Hexagonal La10MnGa3 from first principles

The starting structure is that of Y10RuAl3 (P63/mmc), with Ru replaced by Mn, Al replaced by Ga, and Y replaced by La.

VASP relaxed the atoms and the lattice in PBE, with PBE PAW potentials (Mn_pv, Ga_d, La), a 520 eV cutoff, Gaussian smearing of 0.1 eV and 3×3×3 k-points along the computed cell's own vectors. The spins are collinear and spin–orbit coupling is left out, so no moment has an orbital part. An atom's moment is the part within a sphere round it, so the atoms' moments needn't add up to the cell's. In a test, such moments on V to Ni lay typically 0.2 to 0.4 μB from measured ordered moments. In a test, a search of spin orders like the one below ended with antiparallel spins for three in four known antiferromagnets, and with parallel ones for seven in eight ferromagnets.

Computing times, on virtual CPUs of a shared server
Method | k-points | Work | Runs | Total CPU time
PBE (VASP) | 3×3×3 | 1 cell of 28 atoms, relaxed | 8 | 24 h
A total includes any relaxation, mostly from another method's geometry, and further runs for band edges, spin states, other properties or references, whose cells and meshes can differ.

A machine-learned potential finds that the relaxed structure, once disturbed, distorts and gains about 16 meV per atom or more. The PBE formation energy is against the pure elements, each relaxed by the same method, and has no fitted corrections. In a test on known compounds, such values lay typically 0.05 eV per atom from measured enthalpies, and over 0.18 in one case of ten. It doesn't show whether the crystal is stable against other compounds.

Net spin moment of the 28-atom cell: PBE gives 3.42 μB
Formation energy: PBE gives −0.182 eV/atom
Volume: PBE gives 30.95 Å³ per atom

In PBE the state given has parallel spins, and no gap or one of under 0.1 eV. Its spins started with sizes of 4 μB on Mn. The crystal was first relaxed from a start with parallel spins, and one other pattern of signs was then tried at that geometry. The first state is the one given. The other had antiparallel spins that cancel, and lay 14 meV per atom of Mn above it. An order that wasn't tried may lie lower. The relaxation kept the symmetry of the atoms and their starting spins. Any distortions of under 0.02 Å were then averaged out.

The crystal is hexagonal, P63/mmc (No. 194), with a = 10.161 Å, c = 9.691 Å. These and the sites are of the conventional cell, and the computed one has 28 atoms.

Element | Site | Position | Spin moment in PBE (μB)
Mn | 2c | 1/3, 2/3, 1/4 | 2.02
Ga | 6h | 0.2516, 0.1258, 1/4 | 0.01
La | 12k | 0.2036, 0.4072, 0.0644 | −0.04
La | 6h | 0.5374, 0.0748, 1/4 | −0.01
La | 2a | 0, 0, 0 | 0.04